Monoclinic Ba2CoGa3O8 from first principles

The starting structure is that of Sr2FeAl3O8 (P21), with Fe replaced by Co, Sr replaced by Ba, and Al replaced by Ga.

VASP relaxed the atoms and the lattice in PBE+U, with PBE PAW potentials (O, Co, Ga_d, Ba_sv_GW), a 520 eV cutoff, Gaussian smearing of 0.05 eV, U = 3.32 eV on Co d and 4×3×3 k-points along the computed cell's own vectors. r2SCAN was run once at that geometry, with no U, from the same starting spins. The spins are collinear and spin–orbit coupling is left out, so no moment has an orbital part. An atom's moment is the part within a sphere round it, so the atoms' moments needn't add up to the cell's. In a test, such moments on V to Ni lay typically 0.2 to 0.4 μB from measured ordered moments. In a test, a search of spin orders like the one below ended with antiparallel spins for three in four known antiferromagnets, and with parallel ones for seven in eight ferromagnets.

Computing times, on virtual CPUs of a shared Intel Xeon server
Method | k-points | Work | Runs | Total CPU time
PBE+U (VASP) | 4×3×3 | 1 cell of 28 atoms, relaxed | 12 | 15 h
r2SCAN (VASP) | 4×3×3 | 1 cell of 28 atoms, fixed geometry | 1 | 13 h
A total includes any relaxation, mostly from another method's geometry, and further runs for band edges, spin states, other properties or references, whose cells and meshes can differ.

The PBE+U formation energy is against the pure elements, each relaxed by the same method but with no U on Co. It includes the fitted corrections of Wang et al. (2021) that the Materials Project uses: −0.687 eV for each O and −1.638 eV for each Co. In a test on known compounds, such values lay typically 0.05 eV per atom from measured enthalpies, and over 0.18 in one case of ten. It doesn't show whether the crystal is stable against other compounds.

The crystal is monoclinic (P21). Its 28-atom cell in fractional coordinates:
a, b, c = 5.471, 9.325, 8.944 Å; α, β, γ = 90°, 92.62°, 90°
O 0.5967 0.3146 0.7327
O 0.4033 0.8146 0.2673
O 0.8933 0.6598 0.2164
O 0.1067 0.1598 0.7836
O 0.3394 0.4855 0.3319
O 0.6606 0.9855 0.6681
O 0.652 0.8912 0.9924
O 0.348 0.3912 0.0076
O 0.934 0.2898 0.1665
O 0.066 0.7898 0.8335
O 0.4315 0.1674 0.2619
O 0.5685 0.6674 0.7381
O 0.8813 0.2184 0.4835
O 0.1187 0.7184 0.5165
O 0.9025 0.9807 0.2641
O 0.0975 0.4807 0.7359
Co 0.709 0.8293 0.1883
Co 0.291 0.3293 0.8117
Ga 0.7345 0.8358 0.7986
Ga 0.2655 0.3358 0.2014
Ga 0.228 0.6646 0.7099
Ga 0.772 0.1646 0.2901
Ga 0.8024 0.1668 0.6794
Ga 0.1976 0.6668 0.3206
Ba 0.2485 0.9997 0.4944
Ba 0.7515 0.4997 0.5056
Ba 0.2003 0.9953 0.0275
Ba 0.7997 0.4953 0.9725

Spin moments in μB, in the same order of atoms:
PBE+U: −0.17 0.17 0.16 −0.16 0.00 0.00 0.19 −0.19 0.00 0.00 0.00 0.00 0.00 0.00 0.17 −0.17 3.01 −3.01 0.01 −0.01 −0.01 0.01 −0.02 0.02 0.00 0.00 0.00 0.00
r2SCAN: −0.19 0.19 0.18 −0.18 0.00 0.00 0.21 −0.21 0.01 −0.01 0.00 0.00 0.00 0.00 0.19 −0.19 2.97 −2.97 0.01 −0.01 −0.01 0.01 −0.02 0.02 0.00 0.00 0.00 0.00

Net spin moment of the 28-atom cell: PBE+U gives 0.00 μB, r2SCAN gives 0.00 μB
Formation energy: PBE+U gives −2.420 eV/atom
Volume: PBE+U gives 16.28 Å³ per atom

In PBE+U the state given has antiparallel spins that cancel, and a gap at the computed k-points. Its spins started with sizes of 0.6 μB on Co. The crystal was first relaxed from a start with parallel spins, and one other pattern of signs was then tried at that geometry. That lay 1 meV per atom of Co below the first state, so it was relaxed in its turn and is the one given. The first had parallel spins, with a net moment of 8.00 μB for this cell. So small a difference leaves the true order open. The relaxation kept the symmetry of the atoms and their starting spins. Any distortions of under 0.02 Å were then averaged out.